Monoclinic Cs2K2NCl from first principles

Cs2K2NCl was built from Cs2Rb2NCl (Pm; itself made from Cs2S by substitution) by replacing Rb by K.

How was it computed?
PBEsol: plane-wave DFT (VASP), gave the structure

Computing times, on virtual CPUs of a shared server
Method | k-points | One run
PBEsol (VASP) | 4×6×3 | 3.3 min on 8 CPUs
r2SCAN+rVV10 (VASP) | 4×6×3 | 6.9 min on 16 CPUs
One run is the wall time to compute the 12-atom cell from scratch, at fixed geometry with those k-points, plus any analysis of its bands, orbitals and charges, which differs between methods.

An atom moved by 2.1 Å as the cell relaxed, so its bonds may not be those that it was built with. The cell's proportions changed by 56% as it relaxed. A machine-learned potential finds that this structure, once disturbed, distorts and gains at least 34 meV per atom. The density of states is a broadened average over interpolated bands, and can be 20% or more from the value at the Fermi level itself. The orbitals' densities at the program's own Fermi level add up to more than the PBEsol density of states. Two such values in three are over 10% too low, and some by half. A review of the runs doubts the density of states, as the average over energy may be centred away from the program's own Fermi level.

Where are the atoms?
The crystal is monoclinic (Pm). Its primitive cell in fractional coordinates:
a, b, c = 8.399, 4.661, 12.849 Å; α, β, γ = 90°, 113.18°, 90°
N 0.7122 0 0.4372
N 0.8073 0.5 0.8078
Cl 0.2913 0.5 0.5684
Cl 0.0627 0 0.2084
K 0.5993 0 0.6368
K 0.9868 0.5 0.0436
K 0.9937 0 0.8398
K 0.0502 0 0.4433
Cs 0.447 0.5 0.3658
Cs 0.522 0.5 0.848
Cs 0.6414 0 0.214
Cs 0.8863 0.5 0.5869

What does the calculation predict?
Property | PBEsol
Formation energy (eV/atom) | −0.333
Volume per atom (Å³) | 38.53
Density of states within 0.4 eV of E_F (states/eV per atom) | 0.51

It has no band gap in PBEsol, and the states at the Fermi level are mainly N p. Local-orbital vdW-DF in the program SIESTA has no result, as its relaxation didn't settle in 14 steps. The machine-learned potential PET-OMat-S has no result, as it relaxes the parent to another structure.